Relaxed structures: Sr2Ag6AlGa3

In Sr2Ag6AlGa3, every Sr atom was replaced by Ca, Ba, La or Eu. Each began in the structure of Sr2Ag6AlGa3, and the atoms and the lattice relaxed within its symmetry.

Sr2Ag6AlGa3 (P-6m2), relaxed in PBEsol (our DFT code):
{"group": "P-6m2", "cell": {"a": 5.728, "c": 8.506}, "sites": [["Ag", "6n", 0.1663, 0.3326, 0.2489], ["Al", "1a", 0, 0, 0], ["Ga", "1b", 0, 0, 0.5], ["Ga", "1c", "1/3", "2/3", 0], ["Ga", "1d", "1/3", "2/3", 0.5], ["Sr", "1e", "2/3", "1/3", 0], ["Sr", "1f", "2/3", "1/3", 0.5]]}

Sr2Ag6AlGa3 (P-6m2), relaxed in vdW-DF3-opt1 (Quantum ESPRESSO, second run):
{"group": "P-6m2", "cell": {"a": 5.752, "c": 8.539}, "sites": [["Ag", "6n", 0.1662, 0.3324, 0.2484], ["Al", "1a", 0, 0, 0], ["Ga", "1b", 0, 0, 0.5], ["Ga", "1c", "1/3", "2/3", 0], ["Ga", "1d", "1/3", "2/3", 0.5], ["Sr", "1e", "2/3", "1/3", 0], ["Sr", "1f", "2/3", "1/3", 0.5]]}

Sr2Ag6AlGa3 (P-6m2), relaxed in vdW-DF-cx (SIESTA):
{"group": "P-6m2", "cell": {"a": 5.781, "c": 8.642}, "sites": [["Ag", "6n", 0.1662, 0.3324, 0.2484], ["Al", "1a", 0, 0, 0], ["Ga", "1b", 0, 0, 0.5], ["Ga", "1c", "1/3", "2/3", 0], ["Ga", "1d", "1/3", "2/3", 0.5], ["Sr", "1e", "2/3", "1/3", 0], ["Sr", "1f", "2/3", "1/3", 0.5]]}

Ca2Ag6AlGa3 (P-6m2), relaxed in r2SCAN (our DFT code):
{"group": "P-6m2", "cell": {"a": 5.655, "c": 8.564}, "sites": [["Ag", "6n", 0.1663, 0.3327, 0.2489], ["Al", "1a", 0, 0, 0], ["Ca", "1e", "2/3", "1/3", 0], ["Ca", "1f", "2/3", "1/3", 0.5], ["Ga", "1b", 0, 0, 0.5], ["Ga", "1c", "1/3", "2/3", 0], ["Ga", "1d", "1/3", "2/3", 0.5]]}

Ca2Ag6AlGa3 (P-6m2), relaxed in HSE06 (our DFT code):
{"group": "P-6m2", "cell": {"a": 5.694, "c": 8.63}, "sites": [["Ag", "6n", 0.1663, 0.3327, 0.2488], ["Al", "1a", 0, 0, 0], ["Ca", "1e", "2/3", "1/3", 0], ["Ca", "1f", "2/3", "1/3", 0.5], ["Ga", "1b", 0, 0, 0.5], ["Ga", "1c", "1/3", "2/3", 0], ["Ga", "1d", "1/3", "2/3", 0.5]]}

Ba2Ag6AlGa3 (P-6m2), relaxed in r2SCAN (our DFT code):
{"group": "P-6m2", "cell": {"a": 5.978, "c": 8.533}, "sites": [["Ag", "6n", 0.166, 0.332, 0.2483], ["Al", "1a", 0, 0, 0], ["Ba", "1e", "2/3", "1/3", 0], ["Ba", "1f", "2/3", "1/3", 0.5], ["Ga", "1b", 0, 0, 0.5], ["Ga", "1c", "1/3", "2/3", 0], ["Ga", "1d", "1/3", "2/3", 0.5]]}

Ba2Ag6AlGa3 (P-6m2), relaxed in HSE06 (our DFT code):
{"group": "P-6m2", "cell": {"a": 5.987, "c": 8.686}, "sites": [["Ag", "6n", 0.166, 0.332, 0.248], ["Al", "1a", 0, 0, 0], ["Ba", "1e", "2/3", "1/3", 0], ["Ba", "1f", "2/3", "1/3", 0.5], ["Ga", "1b", 0, 0, 0.5], ["Ga", "1c", "1/3", "2/3", 0], ["Ga", "1d", "1/3", "2/3", 0.5]]}

La2Ag6AlGa3 (P-6m2), relaxed in vdW-DF3-opt1 (Quantum ESPRESSO, second run):
{"group": "P-6m2", "cell": {"a": 5.716, "c": 8.477}, "sites": [["Ag", "6n", 0.1662, 0.3324, 0.2485], ["Al", "1a", 0, 0, 0], ["Ga", "1b", 0, 0, 0.5], ["Ga", "1c", "1/3", "2/3", 0], ["Ga", "1d", "1/3", "2/3", 0.5], ["La", "1e", "2/3", "1/3", 0], ["La", "1f", "2/3", "1/3", 0.5]]}

La2Ag6AlGa3 (P-6m2), relaxed in r2SCAN (our DFT code):
{"group": "P-6m2", "cell": {"a": 5.749, "c": 8.527}, "sites": [["Ag", "6n", 0.1662, 0.3325, 0.2487], ["Al", "1a", 0, 0, 0], ["Ga", "1b", 0, 0, 0.5], ["Ga", "1c", "1/3", "2/3", 0], ["Ga", "1d", "1/3", "2/3", 0.5], ["La", "1e", "2/3", "1/3", 0], ["La", "1f", "2/3", "1/3", 0.5]]}

La2Ag6AlGa3 (P-6m2), relaxed in HSE06 (our DFT code):
{"group": "P-6m2", "cell": {"a": 5.763, "c": 8.596}, "sites": [["Ag", "6n", 0.1662, 0.3324, 0.2486], ["Al", "1a", 0, 0, 0], ["Ga", "1b", 0, 0, 0.5], ["Ga", "1c", "1/3", "2/3", 0], ["Ga", "1d", "1/3", "2/3", 0.5], ["La", "1e", "2/3", "1/3", 0], ["La", "1f", "2/3", "1/3", 0.5]]}

La2Ag6AlGa3 (P-6m2), relaxed in vdW-DF-cx (SIESTA):
{"group": "P-6m2", "cell": {"a": 5.721, "c": 8.577}, "sites": [["Ag", "6n", 0.1662, 0.3324, 0.2484], ["Al", "1a", 0, 0, 0], ["Ga", "1b", 0, 0, 0.5], ["Ga", "1c", "1/3", "2/3", 0], ["Ga", "1d", "1/3", "2/3", 0.5], ["La", "1e", "2/3", "1/3", 0], ["La", "1f", "2/3", "1/3", 0.5]]}

Eu2Ag6AlGa3 (P-6m2), spin-polarized, relaxed in r2SCAN (our DFT code):
{"group": "P-6m2", "cell": {"a": 5.723, "c": 8.571}, "sites": [["Ag", "6n", 0.1663, 0.3326, 0.2488], ["Al", "1a", 0, 0, 0], ["Eu", "1e", "2/3", "1/3", 0], ["Eu", "1f", "2/3", "1/3", 0.5], ["Ga", "1b", 0, 0, 0.5], ["Ga", "1c", "1/3", "2/3", 0], ["Ga", "1d", "1/3", "2/3", 0.5]]}

Eu2Ag6AlGa3 (P-6m2), spin-polarized, relaxed in HSE06 (our DFT code):
{"group": "P-6m2", "cell": {"a": 5.784, "c": 8.664}, "sites": [["Ag", "6n", 0.1663, 0.3325, 0.2486], ["Al", "1a", 0, 0, 0], ["Eu", "1e", "2/3", "1/3", 0], ["Eu", "1f", "2/3", "1/3", 0.5], ["Ga", "1b", 0, 0, 0.5], ["Ga", "1c", "1/3", "2/3", 0], ["Ga", "1d", "1/3", "2/3", 0.5]]}

La2Ag6AlGa3 (P-6m2), held on the lattice of Sr2Ag6AlGa3, relaxed in PBEsol (our DFT code):
{"group": "P-6m2", "cell": {"a": 5.728, "c": 8.506}, "sites": [["Ag", "6n", 0.1663, 0.3325, 0.2488], ["Al", "1a", 0, 0, 0], ["Ga", "1b", 0, 0, 0.5], ["Ga", "1c", "1/3", "2/3", 0], ["Ga", "1d", "1/3", "2/3", 0.5], ["La", "1e", "2/3", "1/3", 0], ["La", "1f", "2/3", "1/3", 0.5]]}

La2Ag6AlGa3 (P-6m2), held on the lattice of Sr2Ag6AlGa3, relaxed in r2SCAN (our DFT code):
{"group": "P-6m2", "cell": {"a": 5.786, "c": 8.581}, "sites": [["Ag", "6n", 0.1662, 0.3324, 0.2486], ["Al", "1a", 0, 0, 0], ["Ga", "1b", 0, 0, 0.5], ["Ga", "1c", "1/3", "2/3", 0], ["Ga", "1d", "1/3", "2/3", 0.5], ["La", "1e", "2/3", "1/3", 0], ["La", "1f", "2/3", "1/3", 0.5]]}

La2Ag6AlGa3 (P-6m2), held on the lattice of Sr2Ag6AlGa3, relaxed in HSE06 (our DFT code):
{"group": "P-6m2", "cell": {"a": 5.819, "c": 8.668}, "sites": [["Ag", "6n", 0.1662, 0.3324, 0.2485], ["Al", "1a", 0, 0, 0], ["Ga", "1b", 0, 0, 0.5], ["Ga", "1c", "1/3", "2/3", 0], ["Ga", "1d", "1/3", "2/3", 0.5], ["La", "1e", "2/3", "1/3", 0], ["La", "1f", "2/3", "1/3", 0.5]]}
